Relaxed structures: Li2AuSn2

Films of Li2AuSn2 with (001) faces were cut to different thicknesses. Each has the bulk's composition, and bare surfaces. The in-plane lattice was held at the bulk's, and all atoms relaxed.

Li2AuSn2 (I41/amd), relaxed in r2SCAN:
{"group": "I4_1/amd", "origin": 2, "cell": {"a": 4.582, "c": 19.777}, "sites": [["Au", "4a", 0, 0.25, 0.875], ["Li", "8e", 0, 0.25, 0.0515], ["Sn", "8e", 0, 0.25, 0.2021]]}

Li2AuSn2 (I41/amd), relaxed in PBEsol:
{"group": "I4_1/amd", "origin": 2, "cell": {"a": 4.568, "c": 19.553}, "sites": [["Au", "4a", 0, 0.25, 0.875], ["Li", "8e", 0, 0.25, 0.05], ["Sn", "8e", 0, 0.25, 0.2014]]}

The (001) surface of Li2AuSn2 (I41/amd), 4.9 Å film, relaxed in r2SCAN:
5
Lattice="4.5815 0 0 0 4.5815 0 0 0 15.9874" pbc="T T F"
Li 2.291 0 6.384
Sn 0 2.291 6.642
Au 0 0 7.994
Sn 2.291 0 9.346
Li 0 2.291 9.604

The (001) surface of Li2AuSn2 (I41/amd), 4.9 Å film, relaxed in PBEsol:
5
Lattice="4.5681 0 0 0 4.5681 0 0 0 15.9874" pbc="T T F"
Li 2.284 0 6.396
Sn 0 2.284 6.648
Au 0 0 7.994
Sn 2.284 0 9.34
Li 0 2.284 9.592

The (001) surface of Li2AuSn2 (I41/amd), 9.8 Å film, relaxed in r2SCAN:
10
Lattice="4.5815 0 0 0 4.5815 0 0 0 20.8757" pbc="T T F"
Li 2.291 0 6.424
Sn 0 2.291 6.543
Au 0 0 7.963
Sn 2.291 0 9.438
Li 0 2.291 9.485
Li 0 0 11.391
Sn 2.291 2.291 11.438
Au 0 2.291 12.912
Sn 0 0 14.333
Li 2.291 2.291 14.452

The (001) surface of Li2AuSn2 (I41/amd), 9.8 Å film, relaxed in PBEsol:
10
Lattice="4.5681 0 0 0 4.5681 0 0 0 20.8757" pbc="T T F"
Li 2.284 0 6.454
Sn 0 2.284 6.574
Au 0 0 7.987
Sn 2.284 0 9.439
Li 0 2.284 9.511
Li 0 0 11.365
Sn 2.284 2.284 11.436
Au 0 2.284 12.888
Sn 0 0 14.302
Li 2.284 2.284 14.421

The (001) surface of Li2AuSn2 (I41/amd), 14.7 Å film, relaxed in r2SCAN:
15
Lattice="4.5815 0 0 0 4.5815 0 0 0 25.764" pbc="T T F"
Li 2.291 0 6.42
Sn 0 2.291 6.57
Au 0 0 7.947
Sn 2.291 0 9.432
Li 0 2.291 9.509
Sn 2.291 2.291 11.368
Li 0 0 11.467
Au 0 2.291 12.882
Li 2.291 2.291 14.297
Sn 0 0 14.396
Sn 2.291 0 16.332
Li 0 2.291 16.255
Au 2.291 2.291 17.817
Sn 0 2.291 19.194
Li 2.291 0 19.344

The (001) surface of Li2AuSn2 (I41/amd), 14.7 Å film, relaxed in PBEsol:
15
Lattice="4.5681 0 0 0 4.5681 0 0 0 25.764" pbc="T T F"
Li 2.284 0 6.468
Sn 0 2.284 6.614
Au 0 0 7.991
Sn 2.284 0 9.455
Li 0 2.284 9.549
Sn 2.284 2.284 11.393
Li 0 0 11.45
Au 0 2.284 12.882
Li 2.284 2.284 14.314
Sn 0 0 14.371
Li 0 2.284 16.215
Sn 2.284 0 16.309
Au 2.284 2.284 17.773
Sn 0 2.284 19.15
Li 2.284 0 19.296

The (001) surface of Li2AuSn2 (I41/amd), 19.6 Å film, relaxed in r2SCAN:
20
Lattice="4.5815 0 0 0 4.5815 0 0 0 30.6523" pbc="T T F"
Li 2.291 0 6.397
Sn 0 2.291 6.53
Au 0 0 7.922
Sn 2.291 0 9.408
Li 0 2.291 9.489
Sn 2.291 2.291 11.355
Li 0 0 11.45
Au 0 2.291 12.857
Li 2.291 2.291 14.319
Sn 0 0 14.378
Sn 2.291 0 16.274
Li 0 2.291 16.333
Au 2.291 2.291 17.796
Li 2.291 0 19.202
Sn 0 2.291 19.297
Sn 0 0 21.244
Li 2.291 2.291 21.163
Au 2.291 0 22.731
Sn 2.291 2.291 24.122
Li 0 0 24.255

The (001) surface of Li2AuSn2 (I41/amd), 19.6 Å film, relaxed in PBEsol:
20
Lattice="4.5681 0 0 0 4.5681 0 0 0 30.6523" pbc="T T F"
Li 2.284 0 6.488
Sn 0 2.284 6.62
Au 0 0 8.008
Sn 2.284 0 9.466
Li 0 2.284 9.571
Sn 2.284 2.284 11.414
Li 0 0 11.461
Au 0 2.284 12.884
Sn 0 0 14.377
Li 2.284 2.284 14.358
Sn 2.284 0 16.275
Li 0 2.284 16.294
Au 2.284 2.284 17.768
Li 2.284 0 19.192
Sn 0 2.284 19.239
Li 2.284 2.284 21.081
Sn 0 0 21.186
Au 2.284 0 22.644
Sn 2.284 2.284 24.032
Li 0 0 24.165
